Relaxed structures: Mg2CdSnO4

In Mg2CdSnO4, every Mg atom was replaced by Cu or Zn. Each began in the structure of Mg2CdSnO4, and the atoms and the lattice relaxed within its symmetry.

Mg2CdSnO4 (Imm2), unstable to distortion according to a learned potential, relaxed in r2SCAN (VASP):
{"group": "Imm2", "cell": {"a": 5.585, "b": 5.653, "c": 8.217}, "sites": [["Cd", "2b", 0, 0.5, 0.1459], ["Mg", "2a", 0, 0, 0.7669], ["Mg", "2b", 0, 0.5, 0.703], ["O", "8e", 0.2464, 0.2607, 0.7542], ["Sn", "2a", 0, 0, 0.3673]]}

Zn2CdSnO4 (Imm2), unstable to distortion according to a learned potential, relaxed in r2SCAN (VASP):
{"group": "Imm2", "cell": {"a": 5.611, "b": 5.66, "c": 8.134}, "sites": [["Cd", "2b", 0, 0.5, 0.1402], ["O", "8e", 0.2487, 0.2607, 0.7532], ["Sn", "2a", 0, 0, 0.372], ["Zn", "2a", 0, 0, 0.7707], ["Zn", "2b", 0, 0.5, 0.7043]]}
